Crystal record: BeMg2SSe2 (Imm2)

This crystal was modelled from BeZn2SSe2 (Imm2; itself made from ZnSe by substitution) by replacing Zn by Mg.

The geometry is from PBEsol (VASP, 450 eV cutoff) under symmetry constraints. Values from the hybrid HSE06 (VASP), the machine-learned potential PET-OMAD-S and r2SCAN (VASP) follow a separate relaxation.

Computing times, on virtual CPUs of a shared Intel Xeon server
Method | k-points | One run
PBEsol (VASP) | 7×7×7 | 43 s on 1 CPU
r2SCAN (VASP) | 7×7×7 | 3.5 min on 1 CPU
LMBJ (VASP) | 7×7×7 | 1.8 min on 1 CPU
sX-LDA (VASP) | 4×4×4 | 3.9 min on 4 CPUs
HSE06 (VASP) | 4×4×4 | 1.8 min on 8 CPUs
PET-OMAD-S | n/a | under 1 s on 1 CPU
One run is the wall time to compute the 6-atom cell from scratch, at fixed geometry with those k-points, plus any analysis of its bands, orbitals and charges, which differs between methods. Semilocal runs correct the energies, forces and stresses of HSE06 (VASP) for a coarse k-mesh, and a single run's time leaves them out.

The formation energy's elemental references include the S8 molecule. The HSE06 k-mesh is coarse, which can put its gap about 0.1 eV off.

{"space_group": "Imm2 (No. 44)", "abc_angstrom": [3.851, 3.905, 17.253], "angles": [90, 90, 90], "sites": [["Be", "2a", 0, 0, 0.328], ["S", "2b", 0.5, 0, 0.2657], ["Mg", "2a", 0, 0, 0.9928], ["Mg", "2a", 0, 0, 0.6808], ["Se", "2b", 0, 0.5, 0.0858], ["Se", "2b", 0, 0.5, 0.3969]]}

Be has 2 S at 2.21 and 2 Se at 2.29 Å.

Band gap (eV): PBEsol gives 2.62, HSE06 gives 3.77, r2SCAN gives 3.39
Formation energy (eV/atom): PBEsol gives −1.077, HSE06 gives −1.231, PET-OMAD-S gives −1.086, r2SCAN gives −1.286
Volume per atom (Å³): PBEsol gives 21.62, HSE06 gives 21.73, PET-OMAD-S gives 21.60, r2SCAN gives 21.80
Mean static permittivity: PBEsol gives 8.1
Bulk modulus (GPa): PBEsol gives 60, PET-OMAD-S gives 58, r2SCAN gives 62
Harmonic-mean electron mass (m_e): PBEsol gives 0.237
Mean electronic permittivity: PBEsol gives 5.03

In PBEsol the gap is direct; the valence edge is mainly Se p. LMBJ in the program VASP disagrees on the harmonic-mean electron mass, giving 0.525 m_e.

At 0 K, PBEsol finds no imaginary vibration at the zone centre.